MnFe2Cu2In (Cmc21)

The starting structure is that of MnCu4In (Cmc21), with the Cu on one of its sites replaced by Fe.

Method
VASP relaxed the atoms and the lattice in PBE, with PBE PAW potentials (Mn_pv, Fe_pv, Cu, In_d), a 520 eV cutoff, Gaussian smearing of 0.1 eV and 6×6×3 k-points along the computed cell's own vectors. The spins are collinear and spin–orbit coupling is left out, so no moment has an orbital part. An atom's moment is the part within a sphere round it, so the atoms' moments needn't add up to the cell's. In a test, such moments on V to Ni lay typically 0.2 to 0.4 μB from measured ordered moments. In a test, a search of spin orders like the one below ended with antiparallel spins for three in four known antiferromagnets, and with parallel ones for seven in eight ferromagnets.

Computing times, on virtual CPUs of a shared server
Method | k-points | Work | Runs | Total CPU time
PBE (VASP) | 6×6×3 | 1 cell of 12 atoms, relaxed | 6 | 6.2 h
A total includes any relaxation, mostly from another method's geometry, and further runs for band edges, spin states, other properties or references, whose cells and meshes can differ.

The PBE formation energy is against the pure elements, each relaxed by the same method, and has no fitted corrections. In a test on known compounds, such values lay typically 0.05 eV per atom from measured enthalpies, and over 0.18 in one case of ten.

Results
Property | Method and value
Net spin moment of the 12-atom cell | PBE gives 16.58 μB
Formation energy | PBE gives 0.227 eV/atom
Volume | PBE gives 13.99 Å³ per atom

In PBE the state given has parallel spins, and no gap or one of under 0.1 eV. Its spins started with sizes of 4 μB on Mn and 3 μB on Fe. The crystal was first relaxed from a start with parallel spins, and two other patterns of signs were then tried at that geometry. The first state is the one given. The nearest other had antiparallel spins that cancel, and lay within 1 meV per atom of Fe or Mn of it, above or below. So small a difference leaves the true order open. The relaxation kept the symmetry of the atoms and their starting spins. Any distortions of under 0.02 Å were then averaged out.

As the formation energy is positive, the crystal is unstable against its elements in this method.

Structure
The crystal is orthorhombic, Cmc21 (No. 36), with a = 4.721 Å, b = 8.780 Å, c = 8.103 Å. These and the sites are of the conventional cell, and the computed one has 12 atoms.

Element | Site | Position | Spin moment in PBE (μB)
Mn | 4a | 0, 0.6525, 0.4325 | 3.54
Fe | 8b | 0.2428, 0.4101, 0.2499 | 2.37
Cu | 4a | 0, 0.1637, 0.2506 | 0.05
Cu | 4a | 0, 0.0032, 0.4985 | 0.05
In | 4a | 0, 0.6643, 0.0647 | −0.09